Relaxed structures: SbTe

In SbTe, one Sb atom in 18 (site 1 of 3) was replaced by Mn or Mo. All runs used one cell of 36 atoms, in which the atoms and the lattice relaxed.

SbTe (P-3m1), relaxed in r2SCAN+D3(BJ) (our DFT code):
{"group": "P-3m1", "cell": {"a": 4.301, "c": 23.986}, "sites": [["Sb", "2c", 0, 0, 0.1287], ["Sb", "2d", "1/3", "2/3", 0.4681], ["Sb", "2d", "1/3", "2/3", 0.708], ["Te", "2c", 0, 0, 0.3629], ["Te", "2d", "1/3", "2/3", 0.2106], ["Te", "2d", "1/3", "2/3", 0.9416]]}

SbTe (P-3m1), relaxed in rVV10 (our DFT code):
{"group": "P-3m1", "cell": {"a": 4.408, "c": 24.07}, "sites": [["Sb", "2c", 0, 0, 0.126], ["Sb", "2d", "1/3", "2/3", 0.2922], ["Sb", "2d", "1/3", "2/3", 0.5323], ["Te", "2c", 0, 0, 0.3638], ["Te", "2d", "1/3", "2/3", 0.0548], ["Te", "2d", "1/3", "2/3", 0.7905]]}

SbTe (P-3m1), relaxed in r2SCAN+rVV10 (our DFT code):
{"group": "P-3m1", "cell": {"a": 4.306, "c": 24.012}, "sites": [["Sb", "2c", 0, 0, 0.1287], ["Sb", "2d", "1/3", "2/3", 0.292], ["Sb", "2d", "1/3", "2/3", 0.5319], ["Te", "2c", 0, 0, 0.3629], ["Te", "2d", "1/3", "2/3", 0.0582], ["Te", "2d", "1/3", "2/3", 0.7894]]}

SbTe (P-3m1), relaxed in HSE06+D3(BJ) (VASP):
{"group": "P-3m1", "cell": {"a": 4.214, "c": 23.276}, "sites": [["Sb", "2c", 0, 0, 0.1278], ["Sb", "2d", "1/3", "2/3", 0.467], ["Sb", "2d", "1/3", "2/3", 0.7065], ["Te", "2c", 0, 0, 0.3662], ["Te", "2d", "1/3", "2/3", 0.2107], ["Te", "2d", "1/3", "2/3", 0.9447]]}

Mn substituting for Sb (site 1 of 3) in SbTe (P-3m1), 1 in 18, spin-polarized, relaxed in r2SCAN+D3(BJ) (our DFT code):
{"group": "P31m", "cell": {"a": 7.391, "c": 24.055}, "sites": [["Mn", "1a", 0, 0, 0.1322], ["Sb", "1a", 0, 0, 0.8744], ["Sb", "2b", "1/3", "2/3", 0.1265], ["Sb", "2b", "1/3", "2/3", 0.8735], ["Sb", "3c", 0, 0.3337, 0.5303], ["Sb", "3c", 0, 0.3349, 0.2887], ["Sb", "3c", 0, 0.6665, 0.4661], ["Sb", "3c", 0, 0.6667, 0.709], ["Te", "1a", 0, 0, 0.3597], ["Te", "1a", 0, 0, 0.6375], ["Te", "2b", "1/3", "2/3", 0.361], ["Te", "2b", "1/3", "2/3", 0.6374], ["Te", "3c", 0, 0.3193, 0.0633], ["Te", "3c", 0, 0.3338, 0.7905], ["Te", "3c", 0, 0.6672, 0.9444], ["Te", "3c", 0, 0.6815, 0.2075]]}

Mn substituting for Sb (site 1 of 3) in SbTe (P-3m1), 1 in 18, spin-polarized, relaxed in rVV10 (our DFT code):
{"group": "P31m", "cell": {"a": 7.564, "c": 24.186}, "sites": [["Mn", "1a", 0, 0, 0.1318], ["Sb", "1a", 0, 0, 0.8778], ["Sb", "2b", "1/3", "2/3", 0.124], ["Sb", "2b", "1/3", "2/3", 0.8757], ["Sb", "3c", 0, 0.3341, 0.5311], ["Sb", "3c", 0, 0.3354, 0.288], ["Sb", "3c", 0, 0.6663, 0.4663], ["Sb", "3c", 0, 0.667, 0.7091], ["Te", "1a", 0, 0, 0.359], ["Te", "1a", 0, 0, 0.6371], ["Te", "2b", "1/3", "2/3", 0.3608], ["Te", "2b", "1/3", "2/3", 0.6369], ["Te", "3c", 0, 0.3063, 0.0618], ["Te", "3c", 0, 0.3335, 0.7919], ["Te", "3c", 0, 0.6649, 0.9478], ["Te", "3c", 0, 0.6871, 0.2039]]}

Mn substituting for Sb (site 1 of 3) in SbTe (P-3m1), 1 in 18, spin-polarized, relaxed in r2SCAN+rVV10 (our DFT code):
{"group": "P31m", "cell": {"a": 7.4, "c": 24.079}, "sites": [["Mn", "1a", 0, 0, 0.1323], ["Sb", "1a", 0, 0, 0.8745], ["Sb", "2b", "1/3", "2/3", 0.1266], ["Sb", "2b", "1/3", "2/3", 0.8733], ["Sb", "3c", 0, 0.3336, 0.5303], ["Sb", "3c", 0, 0.3348, 0.2888], ["Sb", "3c", 0, 0.6664, 0.4661], ["Sb", "3c", 0, 0.6667, 0.7088], ["Te", "1a", 0, 0, 0.3599], ["Te", "1a", 0, 0, 0.6373], ["Te", "2b", "1/3", "2/3", 0.3613], ["Te", "2b", "1/3", "2/3", 0.6371], ["Te", "3c", 0, 0.3192, 0.0633], ["Te", "3c", 0, 0.3338, 0.7903], ["Te", "3c", 0, 0.6669, 0.9443], ["Te", "3c", 0, 0.6816, 0.2078]]}

Mn substituting for Sb (site 1 of 3) in SbTe (P-3m1), 1 in 18, spin-polarized, relaxed in HSE06+D3(BJ) (VASP):
{"group": "P31m", "cell": {"a": 7.261, "c": 23.223}, "sites": [["Mn", "1a", 0, 0, 0.1308], ["Sb", "1a", 0, 0, 0.8746], ["Sb", "2b", "1/3", "2/3", 0.1253], ["Sb", "2b", "1/3", "2/3", 0.8749], ["Sb", "3c", 0, 0.3333, 0.532], ["Sb", "3c", 0, 0.3345, 0.2904], ["Sb", "3c", 0, 0.6666, 0.4656], ["Sb", "3c", 0, 0.6668, 0.7072], ["Te", "1a", 0, 0, 0.3642], ["Te", "1a", 0, 0, 0.6335], ["Te", "2b", "1/3", "2/3", 0.3646], ["Te", "2b", "1/3", "2/3", 0.6335], ["Te", "3c", 0, 0.322, 0.0592], ["Te", "3c", 0, 0.334, 0.79], ["Te", "3c", 0, 0.6679, 0.9475], ["Te", "3c", 0, 0.679, 0.2082]]}

Mo substituting for Sb (site 1 of 3) in SbTe (P-3m1), 1 in 18, spin-polarized, relaxed in r2SCAN+D3(BJ) (our DFT code):
{"group": "P31m", "cell": {"a": 7.41, "c": 24.081}, "sites": [["Mo", "1a", 0, 0, 0.1347], ["Sb", "1a", 0, 0, 0.874], ["Sb", "2b", "1/3", "2/3", 0.1269], ["Sb", "2b", "1/3", "2/3", 0.8723], ["Sb", "3c", 0, 0.3318, 0.2891], ["Sb", "3c", 0, 0.3337, 0.5309], ["Sb", "3c", 0, 0.6657, 0.467], ["Sb", "3c", 0, 0.6665, 0.7093], ["Te", "1a", 0, 0, 0.3589], ["Te", "1a", 0, 0, 0.6383], ["Te", "2b", "1/3", "2/3", 0.3599], ["Te", "2b", "1/3", "2/3", 0.6381], ["Te", "3c", 0, 0.3067, 0.0654], ["Te", "3c", 0, 0.334, 0.7903], ["Te", "3c", 0, 0.6664, 0.9427], ["Te", "3c", 0, 0.6869, 0.2052]]}

Mo substituting for Sb (site 1 of 3) in SbTe (P-3m1), 1 in 18, spin-polarized, relaxed in rVV10 (our DFT code):
{"group": "P31m", "cell": {"a": 7.598, "c": 24.066}, "sites": [["Mo", "1a", 0, 0, 0.1321], ["Sb", "1a", 0, 0, 0.877], ["Sb", "2b", "1/3", "2/3", 0.1244], ["Sb", "2b", "1/3", "2/3", 0.8753], ["Sb", "3c", 0, 0.3318, 0.2896], ["Sb", "3c", 0, 0.3339, 0.5312], ["Sb", "3c", 0, 0.6655, 0.4666], ["Sb", "3c", 0, 0.6666, 0.7089], ["Te", "1a", 0, 0, 0.3597], ["Te", "1a", 0, 0, 0.637], ["Te", "2b", "1/3", "2/3", 0.3611], ["Te", "2b", "1/3", "2/3", 0.6367], ["Te", "3c", 0, 0.304, 0.0625], ["Te", "3c", 0, 0.3348, 0.7913], ["Te", "3c", 0, 0.6668, 0.9466], ["Te", "3c", 0, 0.6902, 0.2031]]}

Mo substituting for Sb (site 1 of 3) in SbTe (P-3m1), 1 in 18, spin-polarized, relaxed in r2SCAN+rVV10 (our DFT code):
{"group": "P31m", "cell": {"a": 7.418, "c": 24.103}, "sites": [["Mo", "1a", 0, 0, 0.1348], ["Sb", "1a", 0, 0, 0.874], ["Sb", "2b", "1/3", "2/3", 0.1269], ["Sb", "2b", "1/3", "2/3", 0.8722], ["Sb", "3c", 0, 0.3317, 0.2892], ["Sb", "3c", 0, 0.3337, 0.5309], ["Sb", "3c", 0, 0.6657, 0.467], ["Sb", "3c", 0, 0.6665, 0.7092], ["Te", "1a", 0, 0, 0.359], ["Te", "1a", 0, 0, 0.6382], ["Te", "2b", "1/3", "2/3", 0.3601], ["Te", "2b", "1/3", "2/3", 0.6379], ["Te", "3c", 0, 0.3064, 0.0654], ["Te", "3c", 0, 0.3341, 0.7902], ["Te", "3c", 0, 0.6663, 0.9427], ["Te", "3c", 0, 0.687, 0.2052]]}

Mo substituting for Sb (site 1 of 3) in SbTe (P-3m1), 1 in 18, spin-polarized, relaxed in HSE06+D3(BJ) (VASP):
{"group": "P31m", "cell": {"a": 7.281, "c": 23.158}, "sites": [["Mo", "1a", 0, 0, 0.1332], ["Sb", "1a", 0, 0, 0.8763], ["Sb", "2b", "1/3", "2/3", 0.1249], ["Sb", "2b", "1/3", "2/3", 0.8749], ["Sb", "3c", 0, 0.3327, 0.2897], ["Sb", "3c", 0, 0.3334, 0.532], ["Sb", "3c", 0, 0.6657, 0.4654], ["Sb", "3c", 0, 0.6665, 0.7081], ["Te", "1a", 0, 0, 0.362], ["Te", "1a", 0, 0, 0.635], ["Te", "2b", "1/3", "2/3", 0.3628], ["Te", "2b", "1/3", "2/3", 0.6343], ["Te", "3c", 0, 0.3074, 0.0613], ["Te", "3c", 0, 0.3324, 0.7908], ["Te", "3c", 0, 0.6647, 0.9476], ["Te", "3c", 0, 0.6859, 0.2051]]}
